Relaxed structures: La3YO6

In La3YO6, every Y atom was replaced by Al, Sc, Ti or Lu. Each began in the structure of La3YO6, and the atoms and the lattice relaxed within its symmetry.

La3YO6 (Pm), relaxed in PBE (VASP):
{"group": "Pm", "cell": {"a": 6.111, "b": 3.896, "c": 6.692, "beta": 90.44}, "sites": [["La", "1a", 0.7558, 0, 0.6603], ["La", "1b", 0.249, 0.5, 0.8343], ["La", "1b", 0.7642, 0.5, 0.1729], ["O", "1a", 0.0125, 0, 0.0157], ["O", "1a", 0.3438, 0, 0.6526], ["O", "1a", 0.6341, 0, 0.3297], ["O", "1b", 0.3466, 0.5, 0.1797], ["O", "1b", 0.6441, 0.5, 0.8339], ["O", "1b", 0.9858, 0.5, 0.4954], ["Y", "1a", 0.264, 0, 0.3255]]}

La3ScO6 (Amm2), relaxed in PBE (VASP):
{"group": "Amm2", "cell": {"a": 3.906, "b": 9.472, "c": 8.601}, "sites": [["La", "2a", 0, 0, 0.3132], ["La", "4e", 0.5, 0.1944, 0.0029], ["O", "2a", 0, 0, 0.0229], ["O", "2b", 0.5, 0, 0.7874], ["O", "4d", 0, 0.154, 0.5507], ["O", "4e", 0.5, 0.1565, 0.2794], ["Sc", "2a", 0, 0, 0.7101]]}

La3LuO6 (Pm), relaxed in PBE (VASP):
{"group": "Pm", "cell": {"a": 6.196, "b": 3.983, "c": 6.505, "beta": 93.83}, "sites": [["La", "1a", 0.7503, 0, 0.6734], ["La", "1b", 0.2481, 0.5, 0.8174], ["La", "1b", 0.78, 0.5, 0.1837], ["Lu", "1a", 0.2906, 0, 0.3033], ["O", "1a", 0.0214, 0, 0.014], ["O", "1a", 0.3427, 0, 0.6338], ["O", "1a", 0.6391, 0, 0.3151], ["O", "1b", 0.338, 0.5, 0.1882], ["O", "1b", 0.6327, 0.5, 0.8418], ["O", "1b", 0.9572, 0.5, 0.5293]]}

La3ScO6 (Pm), held on the lattice of La3YO6, relaxed in PBE (VASP):
{"group": "Pm", "cell": {"a": 6.111, "b": 3.896, "c": 6.692, "beta": 90.44}, "sites": [["La", "1a", 0.7516, 0, 0.6745], ["La", "1b", 0.2459, 0.5, 0.8177], ["La", "1b", 0.8354, 0.5, 0.1808], ["O", "1a", 0.0186, 0, 0.9662], ["O", "1a", 0.3493, 0, 0.6142], ["O", "1a", 0.6508, 0, 0.2997], ["O", "1b", 0.2647, 0.5, 0.2136], ["O", "1b", 0.6193, 0.5, 0.8741], ["O", "1b", 0.9363, 0.5, 0.5438], ["Sc", "1a", 0.3281, 0, 0.3153]]}
